Orthorhombic ZrMo3N4 from first principles

ZrMo3N4 was built from ZrTi3N4 (Cmmm; itself made from TiN by substitution) by replacing Ti by Mo.

Structure relaxed by PBE in our DFT code. Relaxed separately: r2SCAN+SOC (our DFT code) and the machine-learned potential PET-OMat-S.

Computing times, on virtual CPUs of a shared Intel Xeon (Granite Rapids) server
Method | k-points | One run
PBE (our DFT code) | 7×7×11 | 42 s on 1 CPU
r2SCAN+SOC (our DFT code) | 7×7×11 | 2.1 min on 6 CPUs
HSE03 (our DFT code) | 4×4×6 | 84 s on 2 CPUs
PET-OMat-S | n/a | under 1 s on 1 CPU
One run is the wall time to compute the 8-atom cell from scratch, at fixed geometry with those k-points, plus any analysis of its bands, orbitals and charges, which differs between methods.

A machine-learned potential finds that this structure, once disturbed, distorts and gains at least 127 meV per atom. The density of states is a broadened average over interpolated bands, and can be 20% or more from the value at the Fermi level itself.

The crystal is orthorhombic (Cmmm). Its primitive cell in extended XYZ format, in Å:
8
Lattice="2.8897 -4.3429 0 2.8897 4.3429 0 0 0 3.3746" pbc="T T T"
N 2.89 -2.21 0
N 1.381 0 1.687
N 4.399 0 1.687
N 2.89 2.21 0
Mo 0 0 0
Mo 1.445 -2.171 1.687
Mo 1.445 2.171 1.687
Zr 2.89 0 0

Property | Method and value
Formation energy (eV/atom) | PBE gives −0.466, r2SCAN+SOC gives −0.593, PET-OMat-S gives −0.558
Volume per atom (Å³) | PBE gives 10.59, r2SCAN+SOC gives 10.51, PET-OMat-S gives 10.56
Bulk modulus (GPa) | PET-OMat-S gives 290
Density of states at E_F (states/eV per atom) | PBE gives 0.61, r2SCAN+SOC gives 0.55

It has no band gap in PBE, and the states at the Fermi level are mainly Mo d. Local-orbital LDA in the program CP2K disagrees on the formation energy, giving −0.928 eV/atom.

At 0 K, PET-OMat-S finds it unstable, with imaginary vibration at the zone centre (down to 275i cm⁻¹).